Relaxed structures: AuAg2

One point defect at a time was put into AuAg2: Ag vacancy (next to 8 Ag and 4 Au); Ag-on-Au antisite. The perfect cell has 24 atoms. Its lattice was held, and the atoms relaxed.

AuAg2 (I41/amd), relaxed in r2SCAN:
{"group": "I4_1/amd", "origin": 2, "cell": {"a": 4.125, "c": 24.466}, "sites": [["Ag", "8e", 0, 0.25, 0.125], ["Ag", "8e", 0, 0.25, 0.2916], ["Au", "8e", 0, 0.25, 0.792]]}

AuAg2 (started in I41/amd), relaxed in PBEsol (doubtful: it relaxed to a cell whose proportions differ from the given one's by over 8%):
{"group": "Fddd", "origin": 2, "cell": {"a": 5.758, "b": 5.759, "c": 24.208}, "sites": [["Ag", "16g", 0.125, 0.125, 0.0416], ["Ag", "16g", 0.125, 0.125, 0.3751], ["Au", "16g", 0.125, 0.125, 0.542]]}

A neutral Ag vacancy (next to 8 Ag and 4 Au) in AuAg2 (I41/amd), 24-atom cell, relaxed in r2SCAN:
23
Lattice="-4.1253 4.1253 0 -4.125 -4.125 0 2.0625 2.0625 12.233" pbc="T T T"
Ag -4.121 -2.062 0.001
Ag -4.129 2.062 0.001
Au -2.063 2.063 2.025
Au -2.063 -2.063 2.059
Ag -4.125 0 2.073
Ag 0 0 2.073
Ag -4.073 -2.062 4.125
Au -6.188 -0.003 4.127
Au -2.062 0.004 4.127
Ag -4.177 2.062 4.125
Ag -4.125 0 6.118
Ag 0 0 6.116
Ag -2.063 2.063 6.11
Au -2.062 0.009 8.108
Ag -4.182 2.062 8.107
Ag 0.057 2.063 8.107
Au -2.063 4.116 8.108
Ag -2.063 -2.063 10.177
Au -4.125 0 10.173
Au 0 0 10.169
Ag -2.063 2.063 10.19
Ag -4.126 2.066 12.231
Ag 0.001 2.059 12.231

A neutral Ag vacancy (next to 8 Ag and 4 Au) in AuAg2 (I41/amd), 24-atom cell, relaxed in PBEsol (doubtful: it relaxed to a cell whose proportions differ from the given one's by over 8%):
23
Lattice="-4.0725 4.0725 0 -4.0714 -4.0714 0 2.0357 2.0357 12.1039" pbc="T T T"
Ag -4.069 -2.034 -0.001
Ag -6.107 0.003 0
Ag -2.036 -0.002 0
Ag -4.074 2.036 -0.001
Au -2.036 -2.036 2.035
Ag -4.072 0.001 2.049
Ag 0 0 2.049
Au -2.036 2.036 2.011
Ag -4.028 -2.035 4.08
Au -6.108 0.002 4.081
Au -2.036 -0.001 4.081
Ag -4.116 2.036 4.08
Ag -2.036 2.036 6.047
Ag -4.072 0.001 6.054
Ag 0 0 6.053
Au -2.035 0.004 8.024
Ag -4.121 2.036 8.023
Ag 0.048 2.036 8.023
Au -2.037 4.068 8.024
Ag -2.036 -2.036 10.069
Au -4.072 0.001 10.066
Au 0 0 10.063
Ag -2.036 2.036 10.078

A neutral Ag-on-Au antisite in AuAg2 (I41/amd), 24-atom cell, relaxed in r2SCAN:
24
Lattice="-4.1253 4.1253 0 -4.125 -4.125 0 2.0625 2.0625 12.233" pbc="T T T"
Ag -6.189 0 -0.001
Ag -2.062 0 -0.001
Au -2.063 -2.063 2.044
Ag -4.125 0 2.035
Ag 0 0 2.039
Au -2.063 2.063 2.016
Ag -4.129 -2.06 4.077
Au -6.186 -0.003 4.086
Au -2.064 0.004 4.086
Ag -4.122 2.061 4.077
Ag -2.063 -2.063 6.114
Ag -4.125 0 6.126
Ag 0 0 6.11
Ag -2.063 2.063 6.119
Au -2.065 0 8.152
Ag -4.126 2.062 8.157
Ag 0 2.063 8.157
Au -2.06 4.125 8.152
Ag -2.063 -2.063 10.195
Ag -4.125 0 10.197
Au 0 0 10.202
Ag -2.063 2.063 10.196
Ag -2.06 -0.001 12.231
Ag -2.065 4.126 12.231

A neutral Ag-on-Au antisite in AuAg2 (I41/amd), 24-atom cell, relaxed in PBEsol (doubtful: it relaxed to a cell whose proportions differ from the given one's by over 8%):
24
Lattice="-4.0725 4.0725 0 -4.0714 -4.0714 0 2.0357 2.0357 12.1039" pbc="T T T"
Ag -6.109 0.001 0.001
Ag -2.035 0 0.001
Au -2.036 -2.036 2.02
Ag -4.072 0.001 2.014
Ag 0 0 2.017
Au -2.036 2.036 1.999
Ag -4.074 -2.034 4.034
Au -6.107 -0.002 4.042
Au -2.037 0.003 4.042
Ag -4.07 2.035 4.034
Ag -2.036 -2.036 6.049
Ag 0 0 6.048
Ag -4.072 0.001 6.061
Ag -2.036 2.036 6.053
Au -2.037 0 8.065
Ag -4.073 2.035 8.072
Ag 0 2.037 8.072
Au -2.035 4.072 8.065
Ag -2.036 -2.036 10.087
Ag -4.072 0.001 10.09
Au 0 0 10.094
Ag -2.036 2.036 10.087
Ag -2.035 0 12.1
Ag -2.038 4.073 12.1
